Relaxed structures: Cu3V2O8

In Cu3V2O8, every Cu atom was replaced by Co or Zn. Each began in the structure of Cu3V2O8, and the atoms and the lattice relaxed within its symmetry.

Cu3V2O8 (P-1), spin-polarized, relaxed in HISS:
{"group": "P-1", "cell": {"a": 5.087, "b": 5.515, "c": 6.461, "alpha": 70.18, "beta": 88.04, "gamma": 68.48}, "sites": [["Cu", "1a", 0, 0, 0], ["Cu", "2i", 0.2673, 0.1844, 0.3285], ["O", "2i", 0.1373, 0.6565, 0.6576], ["O", "2i", 0.2256, 0.1994, 0.0283], ["O", "2i", 0.3194, 0.6538, 0.1617], ["O", "2i", 0.3811, 0.1435, 0.6222], ["V", "2i", 0.3632, 0.3404, 0.786]]}

Co3V2O8 (P-1), spin-polarized, relaxed in PBEsol:
{"group": "P-1", "cell": {"a": 5.102, "b": 5.17, "c": 6.796, "alpha": 67.79, "beta": 73.4, "gamma": 66.67}, "sites": [["Co", "1a", 0, 0, 0], ["Co", "2i", 0.2734, 0.5443, 0.6856], ["O", "2i", 0.1182, 0.3561, 0.3309], ["O", "2i", 0.2416, 0.2033, 0.9717], ["O", "2i", 0.2967, 0.7778, 0.8428], ["O", "2i", 0.4054, 0.776, 0.3947], ["V", "2i", 0.3815, 0.1241, 0.2075]]}

Co3V2O8 (P-1), spin-polarized, relaxed in r2SCAN:
{"group": "P-1", "cell": {"a": 5.21, "b": 5.241, "c": 6.707, "alpha": 87.82, "beta": 70.03, "gamma": 66.95}, "sites": [["Co", "1a", 0, 0, 0], ["Co", "2i", 0.2245, 0.2771, 0.3217], ["O", "2i", 0.1721, 0.4012, 0.6146], ["O", "2i", 0.1943, 0.2421, 0.0177], ["O", "2i", 0.2958, 0.8812, 0.3255], ["O", "2i", 0.3898, 0.6844, 0.8338], ["V", "2i", 0.3624, 0.369, 0.7889]]}

Zn3V2O8 (P-1), relaxed in PBEsol:
{"group": "P-1", "cell": {"a": 5.255, "b": 5.268, "c": 6.736, "alpha": 69.76, "beta": 87.97, "gamma": 66.96}, "sites": [["O", "2i", 0.1169, 0.6955, 0.6641], ["O", "2i", 0.238, 0.1956, 0.014], ["O", "2i", 0.3242, 0.6115, 0.1705], ["O", "2i", 0.4005, 0.1645, 0.6157], ["V", "2i", 0.3651, 0.3583, 0.7828], ["Zn", "1a", 0, 0, 0], ["Zn", "2i", 0.2771, 0.2339, 0.3115]]}

Zn3V2O8 (P-1), relaxed in HISS:
{"group": "P-1", "cell": {"a": 5.244, "b": 5.292, "c": 6.723, "alpha": 70.18, "beta": 88.23, "gamma": 67.18}, "sites": [["O", "2i", 0.1171, 0.684, 0.6663], ["O", "2i", 0.2372, 0.1977, 0.0092], ["O", "2i", 0.3314, 0.6117, 0.171], ["O", "2i", 0.4025, 0.1639, 0.618], ["V", "2i", 0.3624, 0.3575, 0.7818], ["Zn", "1a", 0, 0, 0], ["Zn", "2i", 0.2821, 0.2373, 0.3095]]}
